Tetragonal LaPS4 from first principles

This crystal was modelled from InPS4 (I-4) by replacing In by La.

PBEsol: plane-wave DFT (VASP), gave the structure
HSE06@PBE: hybrid DFT (GPAW), at the PBEsol geometry
PET-OMat-S+D3(BJ): machine-learned potential, relaxed for itself
r2SCAN: meta-GGA DFT (GPAW), at the PBEsol geometry

Computing times, on virtual CPUs of a shared server
Method | k-points | One run
PBEsol (VASP) | 6×6×6 | not given
r2SCAN (GPAW) | 6×6×6 | 3.4 min on 2 CPUs
HSE06@PBE (GPAW) | 3×3×3 | 55 s on 2 CPUs
PET-OMat-S+D3(BJ) | n/a | under 1 s on 1 CPU
One run is the wall time to compute the 6-atom cell from scratch, at fixed geometry with those k-points, plus any analysis of its bands, orbitals and charges, which differs between methods.

The cell's proportions changed by 130% as it relaxed. A machine-learned potential finds that this structure, once disturbed, distorts and gains at least 92 meV per atom. The formation energy's elemental references include orthorhombic P and the S8 molecule.

The crystal is tetragonal (I-4). Its primitive cell in extended XYZ format, in Å:
6
Lattice="-3.5462 3.5462 2.448 3.5462 -3.5462 2.448 3.5462 3.5462 -2.448" pbc="T T T"
P 0 3.546 1.224
S 4.402 1.512 -0.157
S -0.856 2.035 2.291
S 2.035 0.856 2.605
S 1.512 2.69 0.157
La 0 0 0

P has 4 S at 2.04 Å.

Property | Method and value
Band gap (eV) | PBEsol gives 1.42, HSE06@PBE gives 2.37, r2SCAN gives 1.82
Formation energy (eV/atom) | PBEsol gives −1.057, PET-OMat-S+D3(BJ) gives −1.165
Volume per atom (Å³) | PBEsol gives 20.52, PET-OMat-S+D3(BJ) gives 20.65
Harmonic-mean electron mass (m_e) | PBEsol gives 0.448, r2SCAN gives 0.469
Harmonic-mean hole mass (m_e) | PBEsol gives 0.84, r2SCAN gives 0.87
Highest TO phonon at Γ (cm⁻¹) | PBEsol gives 544, PET-OMat-S+D3(BJ) gives 544

In PBEsol the gap is indirect; the valence edge is mainly S p; the conduction edge is mainly La d, S p and P s.

At 0 K, PBEsol finds it unstable against strain.